Li3V2SbO6 (C2/m)

The starting structure is that of Li3SbNi2O6 (C2/m), with Ni replaced by V.

Method
PBE: plane-wave DFT (Quantum ESPRESSO), gave the structure
PBE+U: plane-wave DFT (GPAW; U = 3.25 eV on V 3d), at the PBE geometry
MACE-MPA-0: machine-learned potential, relaxed for itself
r2SCAN: meta-GGA DFT (VASP), at the PBE geometry

Computing times, on virtual CPUs of a shared server
Method | k-points | One run
PBE (Quantum ESPRESSO) | 7×7×6 | 2.7 min on 16 CPUs
PBE+U (GPAW) | 7×7×6 | not given
r2SCAN (VASP) | 7×7×6 | not given
MACE-MPA-0 | n/a | under 1 s on 1 CPU
One run is the wall time to compute the 12-atom cell from scratch, at fixed geometry with those k-points, plus any analysis of its bands, orbitals and charges, which differs between methods.

A machine-learned potential finds that this structure, once disturbed, distorts and gains at least 13 meV per atom. The density of states is a broadened average over interpolated bands, and can be 20% or more from the value at the Fermi level itself. The orbitals' densities at the program's own Fermi level add up to more than the PBE density of states. Two such values in three are over 10% too low, and some by half. The spins were started parallel, and another order may lie lower.

Structure
{"space_group": "C2/m (No. 12)", "abc_angstrom": [5.359, 9.495, 5.175], "angles": [90, 107.32, 90], "sites": [["Li", "4h", 0, 0.1921, 0.5], ["Li", "2d", 0, 0.5, 0.5], ["O", "4i", 0.7001, 0, 0.2249], ["O", "8j", 0.2461, 0.1808, 0.2291], ["V", "4g", 0, 0.3336, 0], ["Sb", "2a", 0, 0, 0]]}

Properties
Band gap (eV): PBE gives 0.00, PBE+U gives 0.95, r2SCAN gives 0.00
Formation energy (eV/atom): PBE gives −1.847
Spin moment per atom (μB): PBE gives 0.33, PBE+U gives 0.33, r2SCAN gives 0.33
Volume per atom (Å³): PBE gives 10.48, MACE-MPA-0 gives 10.66
Bulk modulus (GPa): MACE-MPA-0 gives 96
Density of states within 0.4 eV of E_F (states/eV per atom): PBE gives 0.41, r2SCAN gives 0.31

It has no band gap in PBE, and the states at the Fermi level are mainly V d.

Stability
At 0 K, MACE-MPA-0 finds it unstable, with imaginary vibration at the zone centre (down to 129i cm⁻¹).